Relaxed structures: Ag2PbGeS4

The Ge and Ag atoms of Ag2PbGeS4 were arranged in different patterns on the sites that they share. All patterns used one cell of 16 atoms with 6 of these sites, and the atoms and the lattice relaxed.

Ag2PbGeS4 (I-4), relaxed in PBEsol (GPAW):
{"group": "I-4", "cell": {"a": 5.704, "c": 11.965}, "sites": [["Ag", "2a", 0, 0, 0], ["Ag", "2c", 0, 0.5, 0.25], ["Ge", "2b", 0, 0, 0.5], ["Pb", "2d", 0, 0.5, 0.75], ["S", "8g", 0.204, 0.747, 0.3937]]}

Ag2PbGeS4 (Fmm2), relaxed in PBEsol (GPAW):
{"group": "Fmm2", "cell": {"a": 7.881, "b": 9.119, "c": 10.35}, "sites": [["Ag", "8b", 0.25, 0.25, 0.4859], ["Ge", "4a", 0, 0, 0.2217], ["Pb", "4a", 0, 0, 0.7705], ["S", "8c", 0, 0.2016, 0.3405], ["S", "8d", 0.2303, 0, 0.0917]]}

Ag2PbGeS4 (Ama2), relaxed in PBEsol (GPAW):
{"group": "Ama2", "cell": {"a": 7.511, "b": 7.375, "c": 13.932}, "sites": [["Ag", "4a", 0, 0, 0.0235], ["Ag", "4b", 0.25, 0.171, 0.2776], ["Ge", "4a", 0, 0, 0.4678], ["Pb", "4b", 0.25, 0.1898, 0.7467], ["S", "4b", 0.25, 0.4686, 0.064], ["S", "4b", 0.25, 0.48, 0.6414], ["S", "8c", 0.0076, 0.2614, 0.3895]]}
